Relaxed structures: In5GaN3As3

In In5GaN3As3, one As atom in 9 (next to 1 Ga and 3 In) was replaced by P or Sb. All runs used one cell of 36 atoms, in which the atoms and the lattice relaxed.

In5GaN3As3 (P31m), relaxed in r2SCAN+D3(BJ) (VASP):
{"group": "P31m", "cell": {"a": 6.591, "c": 6.498}, "sites": [["As", "1a", 0, 0, 0.334], ["As", "2b", "1/3", "2/3", 0.3704], ["Ga", "1a", 0, 0, 0.9554], ["In", "2b", "1/3", "2/3", 0.965], ["In", "3c", 0, 0.3198, 0.5486], ["N", "3c", 0, 0.3061, 0.8813]]}

P substituting for As (next to 1 Ga and 3 In) in In5GaN3As3 (P31m), 1 in 9, relaxed in LDA (VASP):
{"group": "R3m", "cell": {"a": 11.255, "c": 19.403}, "sites": [["As", "3a", 0, 0, 0.2214], ["As", "3a", 0, 0, 0.5557], ["As", "18c", 0.0016, 0.334, 0.2339], ["Ga", "3a", 0, 0, 0.0946], ["Ga", "3a", 0, 0, 0.4289], ["Ga", "3a", 0, 0, 0.767], ["In", "9b", 0.2098, 0.1049, 0.9592], ["In", "9b", 0.212, 0.106, 0.6299], ["In", "9b", 0.2133, 0.1066, 0.2948], ["In", "18c", 0.0009, 0.3342, 0.7653], ["N", "9b", 0.2033, 0.1017, 0.0701], ["N", "9b", 0.2034, 0.1017, 0.7401], ["N", "9b", 0.2038, 0.1019, 0.405], ["P", "3a", 0, 0, 0.8901]]}

Sb substituting for As (next to 1 Ga and 3 In) in In5GaN3As3 (P31m), 1 in 9, relaxed in LDA (VASP):
{"group": "R3m", "cell": {"a": 11.241, "c": 19.781}, "sites": [["As", "3a", 0, 0, 0.2234], ["As", "3a", 0, 0, 0.5546], ["As", "18c", 0.0016, 0.3303, 0.8999], ["Ga", "3a", 0, 0, 0.0977], ["Ga", "3a", 0, 0, 0.429], ["Ga", "3a", 0, 0, 0.7529], ["In", "9b", 0.2128, 0.1064, 0.2964], ["In", "9b", 0.2157, 0.1079, 0.6258], ["In", "9b", 0.2212, 0.1106, 0.9681], ["In", "18c", 0.0003, 0.3356, 0.0987], ["N", "9b", 0.2035, 0.1017, 0.4051], ["N", "9b", 0.2046, 0.1023, 0.0752], ["N", "9b", 0.2047, 0.1024, 0.7345], ["Sb", "3a", 0, 0, 0.8856]]}

Sb substituting for As (next to 1 Ga and 3 In) in In5GaN3As3 (P31m), 1 in 9, relaxed in r2SCAN+D3(BJ) (VASP):
{"group": "R3m", "cell": {"a": 11.427, "c": 19.716}, "sites": [["As", "3a", 0, 0, 0.2235], ["As", "3a", 0, 0, 0.555], ["As", "18c", 0.001, 0.3318, 0.9009], ["Ga", "3a", 0, 0, 0.0979], ["Ga", "3a", 0, 0, 0.4294], ["Ga", "3a", 0, 0, 0.7547], ["In", "9b", 0.2131, 0.1065, 0.2947], ["In", "9b", 0.215, 0.1075, 0.6249], ["In", "9b", 0.2216, 0.1108, 0.9661], ["In", "18c", 0.0003, 0.3353, 0.0996], ["N", "9b", 0.2039, 0.102, 0.4047], ["N", "9b", 0.205, 0.1025, 0.7348], ["N", "9b", 0.2054, 0.1027, 0.0746], ["Sb", "3a", 0, 0, 0.8868]]}
